Orthorhombic NaHSe from first principles

This crystal was modelled from CsHSe (Pm) by replacing Cs by Na.

How was it computed?
rev-vdW-DF2: plane-wave DFT (Quantum ESPRESSO), gave the structure
HSE06: hybrid DFT (VASP), at the rev-vdW-DF2 geometry
LDA+SOC: plane-wave DFT (VASP), at the rev-vdW-DF2 geometry

Computing times, on virtual CPUs of a shared Intel Xeon server
Method | k-points | One run
rev-vdW-DF2 (Quantum ESPRESSO) | 11×9×9 | 4.8 min on 2 CPUs
LDA+SOC (VASP) | 11×9×9 | not given
r2SCAN+rVV10 (VASP) | 11×9×9 | not given
PBE0 (VASP) | 6×5×5 | not given
HSE06 (VASP) | 4×4×4 | not given
RPA@r2SCAN (VASP) | n/a | not given
One run is the wall time to compute the 3-atom cell from scratch, at fixed geometry with those k-points, plus any analysis of its bands, orbitals and charges, which differs between methods. Semilocal runs correct the energies, forces and stresses of HSE06 (VASP) for a coarse k-mesh, and a single run's time leaves them out. The RPA's time for a cell covers about twenty starts of its program, on the primitive cell and several k-meshes, which count as one run.

The cell's proportions changed by 63% as it relaxed. A machine-learned potential finds that this structure, once disturbed, distorts and gains at least 33 meV per atom. The HSE06 k-mesh is coarse, which can put its gap about 0.05 eV off. A review of the runs doubts the band gap, formation energy and volume per atom from r2SCAN+rVV10 (VASP), as this method may have relaxed the cell to another structure than the given one.

Where are the atoms?
The crystal is orthorhombic (Amm2). Its primitive cell in extended XYZ format, in Å:
3
Lattice="4.0823 0 -0.1816 0 4.1676 0 -1.6512 0 3.7379" pbc="T T T"
H 1.818 2.084 1.38
Se 0.591 2.084 2.219
Na 3.701 0 0.093

What is known of its stability?
At 0 K, rev-vdW-DF2 finds it unstable against strain. The RPA's numerical error is about 5 meV per atom in a crystal with a clear gap and 15 in one without, or at times three times that, so it doesn't resolve smaller differences. In RPA@r2SCAN (VASP), at the rev-vdW-DF2 geometry and so with some strain energy, this crystal's formation energy from the elements is −0.669 eV/atom.

What does the calculation predict?
Property | rev-vdW-DF2 | HSE06 | LDA+SOC
Band gap (eV) | 1.86 | 2.90 | 1.63
Formation energy (eV/atom) | −0.567 | n/a | n/a
Volume per atom (Å³) | 20.78 | n/a | n/a
Harmonic-mean electron mass (m_e) | 0.268 | 0.285 | n/a
Harmonic-mean hole mass (m_e) | 0.83 | 0.80 | n/a

In rev-vdW-DF2 the gap is indirect; the valence edge is mainly Se p; the conduction edge is mainly Na s and Se s. AK13 in the program VASP disagrees on the harmonic-mean electron mass, giving 0.800 m_e. r2SCAN+rVV10 in the program VASP disagrees on the volume per atom, giving 19.29 Å³.